Magnetic moments of Mg4ScCrO7 (P63/mmc)

The starting structure is that of Zn4InGaO7 (P63/mmc), with Ga replaced by Cr, Zn replaced by Mg, and In replaced by Sc.

Method
VASP relaxed the atoms and the lattice in PBE+U, with PBE PAW potentials (O, Mg, Sc_sv, Cr_pv), a 520 eV cutoff, Gaussian smearing of 0.05 eV, U = 3.7 eV on Cr d and 8×8×1 k-points along the computed cell's own vectors. r2SCAN was run once at that geometry, with no U, from the same starting spins. Its potential for Cr has the 3p shell in the core. The spins are collinear and spin–orbit coupling is left out, so no moment has an orbital part. An atom's moment is the part within a sphere round it, so the atoms' moments needn't add up to the cell's. In a test, such moments on V to Ni lay typically 0.2 to 0.4 μB from measured ordered moments. In a test, a search of spin orders like the one below ended with antiparallel spins for three in four known antiferromagnets, and with parallel ones for seven in eight ferromagnets.

Computing times, on virtual CPUs of a shared Intel Xeon server
Method | k-points | Work | Runs | Total CPU time
PBE+U (VASP) | 8×8×1 | 1 cell of 26 atoms, relaxed | 5 | 3.9 h
r2SCAN (VASP) | 8×8×1 | 1 cell of 26 atoms, fixed geometry | 1 | 74 min
A total includes any relaxation, mostly from another method's geometry, and further runs for band edges, spin states, other properties or references, whose cells and meshes can differ.

In a metal, r2SCAN tends to overstate moments. The PBE+U formation energy is against the pure elements, each relaxed by the same method but with no U on Cr. It includes the fitted corrections of Wang et al. (2021) that the Materials Project uses: −0.687 eV for each O and −1.999 eV for each Cr. In a test on known compounds, such values lay typically 0.05 eV per atom from measured enthalpies, and over 0.18 in one case of ten. It doesn't show whether the crystal is stable against other compounds.

Results
Property | Method and value
Net spin moment of the 26-atom cell | PBE+U gives 6.00 μB, r2SCAN gives 6.00 μB
Formation energy | PBE+U gives −3.000 eV/atom
Volume | PBE+U gives 11.97 Å³ per atom

In PBE+U the state given has parallel spins, and no gap or one of under 0.1 eV. Its spins started with sizes of 4 μB on Cr. The crystal was first relaxed from a start with parallel spins, and one other pattern of signs was then tried at that geometry. The first state is the one given. The other had antiparallel spins that cancel, and lay within 1 meV per atom of Cr of it, above or below. So small a difference leaves the true order open. The relaxation kept the symmetry of the atoms and their starting spins. Any distortions of under 0.02 Å were then averaged out.

Structure
The crystal is hexagonal (P63/mmc). Its 26-atom cell in extended XYZ format, in Å:
26
Lattice="3.3174 0 0 -1.6587 2.873 0 0 0 32.6522" pbc="T T T"
O 0 1.915 31.625
O 1.659 0.958 1.027
O 1.659 0.958 15.299
O 0 1.915 17.353
O 0 0 29.029
O 0 0 3.623
O 0 0 12.703
O 0 0 19.949
O 0 1.915 26.495
O 1.659 0.958 6.157
O 1.659 0.958 10.169
O 0 1.915 22.483
O 0 0 24.489
O 0 0 8.163
Mg 0 1.915 29.65
Mg 1.659 0.958 3.003
Mg 1.659 0.958 13.323
Mg 0 1.915 19.329
Mg 0 0 27.051
Mg 0 0 5.602
Mg 0 0 10.724
Mg 0 0 21.928
Sc 0 0 0
Sc 0 0 16.326
Cr 0 1.915 24.489
Cr 1.659 0.958 8.163

Spin moments in μB, in the same order of atoms:
PBE+U: 0.00 0.00 0.00 0.00 0.00 0.00 0.00 0.00 −0.01 −0.01 −0.01 −0.01 −0.12 −0.12 0.00 0.00 0.00 0.00 0.00 0.00 0.00 0.00 0.00 0.00 3.00 3.00
r2SCAN: 0.00 0.00 0.00 0.00 0.00 0.00 0.00 0.00 0.01 0.01 0.01 0.01 −0.05 −0.05 0.00 0.00 0.00 0.00 0.00 0.00 0.00 0.00 0.00 0.00 2.89 2.89